Relaxed structures: CuPS3

The P and Cu atoms of CuPS3 were arranged in different patterns on the sites that they share. All patterns used one cell of 20 atoms with 8 of these sites, and the atoms and the lattice relaxed.

CuPS3 (C2/m), C2/m order with 57% unlike pairs, relaxed in PBEsol (VASP):
{"group": "C2/m", "cell": {"a": 10.391, "b": 6.355, "c": 7.618, "beta": 126.03}, "sites": [["Cu", "4g", 0, 0.2543, 0], ["P", "4i", 0.1463, 0.5, 0.714], ["S", "4h", 0, 0.255, 0.5], ["S", "4i", 0.149, 0, 0.2608], ["S", "4i", 0.1608, 0.5, 0.9935]]}

CuPS3 (P1), relaxed in PBEsol (VASP):
20
Lattice="-0.0051 -5.8983 0.5272 0.6184 2.4351 6.7314 -9.974 -0.0038 0.0524" pbc="T T T"
Cu -0.046 -1.453 0.255
S -6.63 -0.104 0.273
Cu -5.036 -4.404 0.545
S -1.646 -3.051 0.51
S -9.667 0.305 1.741
S -4.682 -2.642 1.978
P -7.52 -0.029 2.291
P -2.536 -2.976 2.528
S -7.667 -1.813 3.162
S -2.682 -4.76 3.4
S -1.744 -1.598 3.686
S -6.734 -4.549 3.976
Cu -6.814 -0.581 4.89
Cu -1.83 -3.528 5.127
S -4.592 -0.512 5.481
S 0.392 -3.459 5.718
S -2.799 2.274 6.6
S -7.789 -0.677 6.89
P -4.297 0.919 6.885
P -9.287 -2.032 7.175
